Relaxed structures: Cr4ZnSiC2

Biaxial strain was applied to Cr4ZnSiC2 in the (0001) plane. Positive strain is tensile. Indices refer to the conventional cell of the ordered crystal (P-6m2). The atoms and the rest of the lattice relaxed, so that the only stress is the imposed one.

Cr4ZnSiC2 (P-6m2), -1.6% biaxial strain in the (0001) plane, relaxed in PBEsol (GPAW):
{"group": "P-6m2", "cell": {"a": 2.777, "c": 12.344}, "sites": [["C", "2i", "2/3", "1/3", 0.2431], ["Cr", "2g", 0, 0, 0.1518], ["Cr", "2h", "1/3", "2/3", 0.3276], ["Si", "1c", "1/3", "2/3", 0], ["Zn", "1b", 0, 0, 0.5]]}

Cr4ZnSiC2 (P-6m2), -0.8% biaxial strain in the (0001) plane, relaxed in PBEsol (GPAW):
{"group": "P-6m2", "cell": {"a": 2.8, "c": 12.264}, "sites": [["C", "2i", "2/3", "1/3", 0.2432], ["Cr", "2g", 0, 0, 0.152], ["Cr", "2h", "1/3", "2/3", 0.3272], ["Si", "1c", "1/3", "2/3", 0], ["Zn", "1b", 0, 0, 0.5]]}

Cr4ZnSiC2 (P-6m2), +0.8% biaxial strain in the (0001) plane, relaxed in PBEsol (GPAW):
{"group": "P-6m2", "cell": {"a": 2.845, "c": 12.107}, "sites": [["C", "2i", "2/3", "1/3", 0.2435], ["Cr", "2g", 0, 0, 0.1524], ["Cr", "2h", "1/3", "2/3", 0.3264], ["Si", "1c", "1/3", "2/3", 0], ["Zn", "1b", 0, 0, 0.5]]}

Cr4ZnSiC2 (P-6m2), +1.6% biaxial strain in the (0001) plane, relaxed in PBEsol (GPAW):
{"group": "P-6m2", "cell": {"a": 2.868, "c": 12.029}, "sites": [["C", "2i", "2/3", "1/3", 0.2436], ["Cr", "2g", 0, 0, 0.1526], ["Cr", "2h", "1/3", "2/3", 0.3261], ["Si", "1c", "1/3", "2/3", 0], ["Zn", "1b", 0, 0, 0.5]]}

Cr4ZnSiC2 (P-6m2), +1.6% biaxial strain in the (0001) plane, other dimensions held, relaxed in PBEsol (GPAW):
{"group": "P-6m2", "cell": {"a": 2.868, "c": 12.185}, "sites": [["C", "2i", "2/3", "1/3", 0.2429], ["Cr", "2g", 0, 0, 0.1525], ["Cr", "2h", "1/3", "2/3", 0.3249], ["Si", "1c", "1/3", "2/3", 0], ["Zn", "1b", 0, 0, 0.5]]}
